Mg5Zn2O7 (Immm)

The starting structure is that of MgO (Fm-3m), with 2/7 of the Mg replaced by Zn in one ordered arrangement.

How was it computed?
The geometry is from r2SCAN (VASP, 520 eV cutoff) under symmetry constraints. Single-point runs followed with the hybrid HSE06 (VASP). Values from PBEsol (VASP) follow a separate relaxation.

Computing times, on virtual CPUs of a shared Intel Xeon server
Method | k-points | One run
r2SCAN (VASP) | 8×8×8 | 3.2 min on 12 CPUs
PBEsol (VASP) | 8×8×8 | 3 min on 2 CPUs
rSCAN (VASP) | 8×8×8 | 8.3 min on 4 CPUs
HSE06 (VASP) | 5×5×5 | 24 min on 16 CPUs
One run is the wall time to compute the 14-atom cell from scratch, at fixed geometry with those k-points, plus any analysis of its bands, orbitals and charges, which differs between methods.

Where are the atoms?
data_Mg5Zn2O7
_symmetry_space_group_name_H-M 'Immm'
_symmetry_Int_Tables_number 71
_cell_length_a 2.986
_cell_length_b 4.217
_cell_length_c 20.897
_cell_angle_alpha 90
_cell_angle_beta 90
_cell_angle_gamma 90
loop_
_atom_site_label
_atom_site_fract_x
_atom_site_fract_y
_atom_site_fract_z
O1 0.5 0 0.1455
O2 0 0.5 0.0716
O3 0.5 0 0
O4 0 0.5 0.2141
Mg1 0 0 0.357
Mg2 0 0 0.5
Mg3 0 0 0.2151
Zn1 0 0 0.0725

Mg has 6 O at 2.08 to 2.11 Å; Zn has 6 O at 2.11 to 2.13 Å.

What is known of its stability?
At 0 K, the machine-learned potential SevenNet-l3i5 finds no imaginary vibration in a supercell of 56 atoms.

What does the calculation predict?
Band gap (eV): r2SCAN gives 3.30, HSE06 gives 4.43, PBEsol gives 2.49
Formation energy (eV/atom): r2SCAN gives −2.619, PBEsol gives −2.417
Volume per atom (Å³): r2SCAN gives 9.40, PBEsol gives 9.46
Harmonic-mean electron mass (m_e): r2SCAN gives 0.345, PBEsol gives 0.310
Harmonic-mean hole mass (m_e): r2SCAN gives 1.59, PBEsol gives 1.56

In r2SCAN the gap is indirect; the valence edge is mainly O p and Zn d; the conduction edge is mainly Zn s and O s.